Relaxed structures: CaMgScIn

In CaMgScIn, one Sc atom in 8 was replaced by Y, Zr or Hf. All runs used one cell of 32 atoms, in which the atoms and the lattice relaxed.

CaMgScIn (F-43m), relaxed in PBEsol:
{"group": "F-43m", "cell": {"a": 7.319}, "sites": [["Ca", "4a", 0, 0, 0], ["In", "4c", 0.25, 0.25, 0.25], ["Mg", "4d", 0.25, 0.25, 0.75], ["Sc", "4b", 0, 0, 0.5]]}

CaMgScIn (F-43m), relaxed in r2SCAN+rVV10:
{"group": "F-43m", "cell": {"a": 7.369}, "sites": [["Ca", "4a", 0, 0, 0], ["In", "4c", 0.25, 0.25, 0.25], ["Mg", "4d", 0.25, 0.25, 0.75], ["Sc", "4b", 0, 0, 0.5]]}

CaMgScIn (F-43m), relaxed in HISS:
{"group": "F-43m", "cell": {"a": 7.403}, "sites": [["Ca", "4a", 0, 0, 0], ["In", "4c", 0.25, 0.25, 0.25], ["Mg", "4d", 0.25, 0.25, 0.75], ["Sc", "4b", 0, 0, 0.5]]}

CaMgScIn (F-43m), relaxed in HSE06:
{"group": "F-43m", "cell": {"a": 7.407}, "sites": [["Ca", "4a", 0, 0, 0], ["In", "4c", 0.25, 0.25, 0.25], ["Mg", "4d", 0.25, 0.25, 0.75], ["Sc", "4b", 0, 0, 0.5]]}

Y substituting for Sc in CaMgScIn (F-43m), 1 in 8, relaxed in r2SCAN:
{"group": "F-43m", "cell": {"a": 14.852}, "sites": [["Ca", "4a", 0, 0, 0], ["Ca", "4b", 0, 0, 0.5], ["Ca", "24g", 0.0008, 0.25, 0.25], ["In", "16e", 0.1228, 0.1228, 0.8772], ["In", "16e", 0.1243, 0.1243, 0.3757], ["Mg", "16e", 0.1223, 0.1223, 0.6223], ["Mg", "16e", 0.1243, 0.1243, 0.1243], ["Sc", "4c", 0.25, 0.25, 0.25], ["Sc", "24f", 0, 0, 0.2493], ["Y", "4d", 0.25, 0.25, 0.75]]}

Y substituting for Sc in CaMgScIn (F-43m), 1 in 8, relaxed in PBEsol:
{"group": "F-43m", "cell": {"a": 14.693}, "sites": [["Ca", "4a", 0, 0, 0], ["Ca", "4b", 0, 0, 0.5], ["Ca", "24g", 0.0007, 0.25, 0.25], ["In", "16e", 0.1229, 0.1229, 0.8771], ["In", "16e", 0.1245, 0.1245, 0.3755], ["Mg", "16e", 0.1225, 0.1225, 0.6225], ["Mg", "16e", 0.1244, 0.1244, 0.1244], ["Sc", "4c", 0.25, 0.25, 0.25], ["Sc", "24f", 0, 0, 0.2494], ["Y", "4d", 0.25, 0.25, 0.75]]}

Y substituting for Sc in CaMgScIn (F-43m), 1 in 8, relaxed in r2SCAN+rVV10:
{"group": "F-43m", "cell": {"a": 14.796}, "sites": [["Ca", "4a", 0, 0, 0], ["Ca", "4b", 0, 0, 0.5], ["Ca", "24g", 0.0007, 0.25, 0.25], ["In", "16e", 0.1228, 0.1228, 0.8772], ["In", "16e", 0.1243, 0.1243, 0.3757], ["Mg", "16e", 0.1223, 0.1223, 0.6223], ["Mg", "16e", 0.1243, 0.1243, 0.1243], ["Sc", "4c", 0.25, 0.25, 0.25], ["Sc", "24f", 0, 0, 0.2493], ["Y", "4d", 0.25, 0.25, 0.75]]}

Y substituting for Sc in CaMgScIn (F-43m), 1 in 8, relaxed in HSE06:
{"group": "F-43m", "cell": {"a": 14.873}, "sites": [["Ca", "4a", 0, 0, 0], ["Ca", "4b", 0, 0, 0.5], ["Ca", "24g", 0.0009, 0.25, 0.25], ["In", "16e", 0.1228, 0.1228, 0.8772], ["In", "16e", 0.1243, 0.1243, 0.3757], ["Mg", "16e", 0.1225, 0.1225, 0.6225], ["Mg", "16e", 0.1242, 0.1242, 0.1242], ["Sc", "4c", 0.25, 0.25, 0.25], ["Sc", "24f", 0, 0, 0.2494], ["Y", "4d", 0.25, 0.25, 0.75]]}

Zr substituting for Sc in CaMgScIn (F-43m), 1 in 8, relaxed in r2SCAN:
{"group": "F-43m", "cell": {"a": 14.776}, "sites": [["Ca", "4a", 0, 0, 0], ["Ca", "4b", 0, 0, 0.5], ["Ca", "24g", 0.0006, 0.25, 0.25], ["In", "16e", 0.1247, 0.1247, 0.3753], ["In", "16e", 0.1254, 0.1254, 0.8746], ["Mg", "16e", 0.1246, 0.1246, 0.1246], ["Mg", "16e", 0.1261, 0.1261, 0.6261], ["Sc", "4c", 0.25, 0.25, 0.25], ["Sc", "24f", 0, 0, 0.2501], ["Zr", "4d", 0.25, 0.25, 0.75]]}

Zr substituting for Sc in CaMgScIn (F-43m), 1 in 8, relaxed in PBEsol:
{"group": "F-43m", "cell": {"a": 14.619}, "sites": [["Ca", "4a", 0, 0, 0], ["Ca", "4b", 0, 0, 0.5], ["Ca", "24g", 0.0003, 0.25, 0.25], ["In", "16e", 0.1248, 0.1248, 0.3752], ["In", "16e", 0.1255, 0.1255, 0.8745], ["Mg", "16e", 0.1247, 0.1247, 0.1247], ["Mg", "16e", 0.126, 0.126, 0.626], ["Sc", "4c", 0.25, 0.25, 0.25], ["Sc", "24f", 0, 0, 0.2499], ["Zr", "4d", 0.25, 0.25, 0.75]]}

Zr substituting for Sc in CaMgScIn (F-43m), 1 in 8, relaxed in r2SCAN+rVV10:
{"group": "F-43m", "cell": {"a": 14.722}, "sites": [["Ca", "4a", 0, 0, 0], ["Ca", "4b", 0, 0, 0.5], ["Ca", "24g", 0.0006, 0.25, 0.25], ["In", "16e", 0.1247, 0.1247, 0.3753], ["In", "16e", 0.1254, 0.1254, 0.8746], ["Mg", "16e", 0.1246, 0.1246, 0.1246], ["Mg", "16e", 0.126, 0.126, 0.626], ["Sc", "4c", 0.25, 0.25, 0.25], ["Sc", "24f", 0, 0, 0.25], ["Zr", "4d", 0.25, 0.25, 0.75]]}

Zr substituting for Sc in CaMgScIn (F-43m), 1 in 8, relaxed in HSE06:
{"group": "F-43m", "cell": {"a": 14.793}, "sites": [["Ca", "4a", 0, 0, 0], ["Ca", "4b", 0, 0, 0.5], ["Ca", "24g", 0.0008, 0.25, 0.25], ["In", "16e", 0.1246, 0.1246, 0.3754], ["In", "16e", 0.1256, 0.1256, 0.8744], ["Mg", "16e", 0.1245, 0.1245, 0.1245], ["Mg", "16e", 0.1264, 0.1264, 0.6264], ["Sc", "4c", 0.25, 0.25, 0.25], ["Sc", "24f", 0, 0, 0.2501], ["Zr", "4d", 0.25, 0.25, 0.75]]}

Hf substituting for Sc in CaMgScIn (F-43m), 1 in 8, relaxed in r2SCAN:
{"group": "F-43m", "cell": {"a": 14.764}, "sites": [["Ca", "4a", 0, 0, 0], ["Ca", "4b", 0, 0, 0.5], ["Ca", "24g", 0.0002, 0.25, 0.25], ["Hf", "4d", 0.25, 0.25, 0.75], ["In", "16e", 0.125, 0.125, 0.375], ["In", "16e", 0.1262, 0.1262, 0.8738], ["Mg", "16e", 0.125, 0.125, 0.125], ["Mg", "16e", 0.1265, 0.1265, 0.6265], ["Sc", "4c", 0.25, 0.25, 0.25], ["Sc", "24f", 0, 0, 0.2502]]}

Hf substituting for Sc in CaMgScIn (F-43m), 1 in 8, relaxed in PBEsol:
{"group": "F-43m", "cell": {"a": 14.61}, "sites": [["Ca", "4a", 0, 0, 0], ["Ca", "4b", 0, 0, 0.5], ["Ca", "24g", 0, 0.25, 0.75], ["Hf", "4d", 0.25, 0.25, 0.75], ["In", "16e", 0.125, 0.125, 0.375], ["In", "16e", 0.1261, 0.1261, 0.8739], ["Mg", "16e", 0.1251, 0.1251, 0.1251], ["Mg", "16e", 0.1262, 0.1262, 0.6262], ["Sc", "4c", 0.25, 0.25, 0.25], ["Sc", "24f", 0, 0, 0.2501]]}

Hf substituting for Sc in CaMgScIn (F-43m), 1 in 8, relaxed in r2SCAN+rVV10:
{"group": "F-43m", "cell": {"a": 14.71}, "sites": [["Ca", "4a", 0, 0, 0], ["Ca", "4b", 0, 0, 0.5], ["Ca", "24g", 0.0001, 0.25, 0.25], ["Hf", "4d", 0.25, 0.25, 0.75], ["In", "16e", 0.125, 0.125, 0.375], ["In", "16e", 0.1261, 0.1261, 0.8739], ["Mg", "16e", 0.125, 0.125, 0.125], ["Mg", "16e", 0.1264, 0.1264, 0.6264], ["Sc", "4c", 0.25, 0.25, 0.25], ["Sc", "24f", 0, 0, 0.2502]]}

Hf substituting for Sc in CaMgScIn (F-43m), 1 in 8, relaxed in HISS:
{"group": "F-43m", "cell": {"a": 14.779}, "sites": [["Ca", "4a", 0, 0, 0], ["Ca", "4b", 0, 0, 0.5], ["Ca", "24g", 0.0005, 0.25, 0.25], ["Hf", "4d", 0.25, 0.25, 0.75], ["In", "16e", 0.1249, 0.1249, 0.3751], ["In", "16e", 0.1262, 0.1262, 0.8738], ["Mg", "16e", 0.1249, 0.1249, 0.1249], ["Mg", "16e", 0.1264, 0.1264, 0.6264], ["Sc", "4c", 0.25, 0.25, 0.25], ["Sc", "24f", 0, 0, 0.2502]]}

Hf substituting for Sc in CaMgScIn (F-43m), 1 in 8, relaxed in HSE06:
{"group": "F-43m", "cell": {"a": 14.787}, "sites": [["Ca", "4a", 0, 0, 0], ["Ca", "4b", 0, 0, 0.5], ["Ca", "24g", 0.0004, 0.25, 0.25], ["Hf", "4d", 0.25, 0.25, 0.75], ["In", "16e", 0.1249, 0.1249, 0.3751], ["In", "16e", 0.1261, 0.1261, 0.8739], ["Mg", "16e", 0.1249, 0.1249, 0.1249], ["Mg", "16e", 0.1264, 0.1264, 0.6264], ["Sc", "4c", 0.25, 0.25, 0.25], ["Sc", "24f", 0, 0, 0.2502]]}
